Crystal record: LuGaSe2 (Pm)

LuGaSe2 was modelled from LaGaSe2 (Pm) by replacing La by Lu.

The geometry is from PBEsol (our DFT code, 420 eV cutoff) under symmetry constraints. Single-point runs followed with the hybrid HSE06 (our DFT code) and mBEEF (VASP). Values from r2SCAN (VASP) follow a separate relaxation.

Computing times, on virtual CPUs of a shared AMD EPYC server
Method | k-points | One run
PBEsol (our DFT code) | 10×10×8 | 67 s on 2 CPUs
r2SCAN (VASP) | 10×10×8 | not given
mBEEF (VASP) | 10×10×8 | not given
HISS (our DFT code) | 6×5×4 | 2.5 min on 1 CPU
HSE06 (our DFT code) | 10×10×8 | 4.8 min on 8 CPUs
HSE06 (VASP) | 6×5×4 | not given
One run is the wall time to compute the 4-atom cell from scratch, at fixed geometry with those k-points, plus any analysis of its bands, orbitals and charges, which differs between methods.

mBEEF is a meta-GGA that was fitted to molecules, solids and adsorption together. mBEEF typically makes a semiconductor's gap 0.5 eV too narrow.

{"space_group": "Pm (No. 6)", "abc_angstrom": [3.871, 4.013, 5.63], "angles": [90, 109.9, 90], "sites": [["Ga", "1b", 0.2607, 0.5, 0.4039], ["Se", "1a", 0.7349, 0, 0.4246], ["Se", "1b", 0.45, 0.5, 0.8659], ["Lu", "1a", 0.0192, 0, 0.0091]]}

The machine-learned potential MACE-MPA-0 relaxes the crystal into a higher symmetry, or very nearly so.

Band gap (eV): PBEsol gives 0.18, HSE06 gives 0.62, r2SCAN gives 0.50, mBEEF gives 0.36
Formation energy (eV/atom): PBEsol gives −1.203, r2SCAN gives −1.329
Volume per atom (Å³): PBEsol gives 20.56, r2SCAN gives 21.43
Harmonic-mean electron mass (m_e): HSE06 gives 0.161, r2SCAN gives 0.207, mBEEF gives 0.153
Harmonic-mean hole mass (m_e): HSE06 gives 0.11, r2SCAN gives 0.13, mBEEF gives 0.09